Computed properties of Nb3As3I2Br (Cm)

Nb3As3I2Br was built from NbAsI (Cm; itself made from IrTe2 by substitution) by replacing 33.3% of the I by Br in an ordered pattern.

We optimised the atoms and lattice with plane-wave PBE in VASP, keeping the symmetry. We then ran r2SCAN (GPAW) on the result. For comparison we relaxed it with the machine-learned potential MACE-MPA-0.

Computing times, on virtual CPUs of a shared server
Method | k-points | One run
PBE (VASP) | 8×5×8 | not given
r2SCAN (GPAW) | 8×5×8 | 23 min on 8 CPUs
MACE-MPA-0 | n/a | under 1 s on 1 CPU
One run is the wall time to compute the 9-atom cell from scratch, at fixed geometry with those k-points, plus any analysis of its bands, orbitals and charges, which differs between methods.

A machine-learned potential finds that this structure, once disturbed, distorts and gains at least 9 meV per atom. The density of states is a broadened average over interpolated bands, and can be 20% or more from the value at the Fermi level itself. The formation energy's elemental references include the Br2 molecule and the I2 molecule.

data_Nb3As3I2Br
_symmetry_space_group_name_H-M 'Cm'
_symmetry_Int_Tables_number 8
_cell_length_a 19.696
_cell_length_b 3.506
_cell_length_c 6.673
_cell_angle_alpha 90
_cell_angle_beta 92.42
_cell_angle_gamma 90
loop_
_atom_site_label
_atom_site_fract_x
_atom_site_fract_y
_atom_site_fract_z
As1 0.8906 0 0.8034
As2 0.5597 0 0.7548
As3 0.7776 0 0.2572
Nb1 0.987 0 0.5808
Nb2 0.6842 0 0.976
Nb3 0.3151 0 0.9998
Br1 0.1184 0 0.1957
I1 0.2224 0 0.6726
I2 0.445 0 0.2598

Property | Method and value
Formation energy (eV/atom) | PBE gives −0.293, MACE-MPA-0 gives −0.335
Volume per atom (Å³) | PBE gives 25.58, MACE-MPA-0 gives 27.52
Bulk modulus (GPa) | MACE-MPA-0 gives 29
Density of states within 0.4 eV of E_F (states/eV per atom) | PBE gives 0.58, r2SCAN gives 0.53

It has no band gap in PBE, and the states at the Fermi level are mainly Nb d.

At 0 K, MACE-MPA-0 finds it unstable, with imaginary vibration in a supercell of 72 atoms (down to 82i cm⁻¹).